Relaxed structures: MoN

Biaxial strain was applied to MoN in the (0001) plane. Positive strain is tensile. The atoms and the rest of the lattice relaxed, so that the only stress is the imposed one.

MoN (P63mc), +0.75% biaxial strain in the (0001) plane, relaxed in LDA:
{"group": "P31c", "cell": {"a": 5.695, "c": 5.563}, "sites": [["Mo", "2a", 0, 0, 0.014], ["Mo", "6c", 0.0226, 0.5114, 0.0076], ["N", "2b", "1/3", "2/3", 0.2789], ["N", "6c", 0.1664, 0.333, 0.7524]]}

MoN (P63mc), +1.5% biaxial strain in the (0001) plane, relaxed in LDA:
{"group": "P31c", "cell": {"a": 5.737, "c": 5.537}, "sites": [["Mo", "2a", 0, 0, 0.014], ["Mo", "6c", 0.0245, 0.5125, 0.0077], ["N", "2b", "1/3", "2/3", 0.28], ["N", "6c", 0.1662, 0.3328, 0.752]]}

MoN (P63mc), +2.25% biaxial strain in the (0001) plane, relaxed in LDA:
{"group": "P31c", "cell": {"a": 5.779, "c": 5.509}, "sites": [["Mo", "2a", 0, 0, 0.014], ["Mo", "6c", 0.0263, 0.5135, 0.0077], ["N", "2b", "1/3", "2/3", 0.2807], ["N", "6c", 0.1659, 0.3325, 0.7518]]}

MoN (P63mc), +2.25% biaxial strain in the (0001) plane, other dimensions held, relaxed in LDA:
{"group": "P31c", "cell": {"a": 5.779, "c": 5.589}, "sites": [["Mo", "2a", 0, 0, 0.0156], ["Mo", "6c", 0.0258, 0.5131, 0.0071], ["N", "2b", "1/3", "2/3", 0.279], ["N", "6c", 0.1661, 0.3327, 0.7523]]}
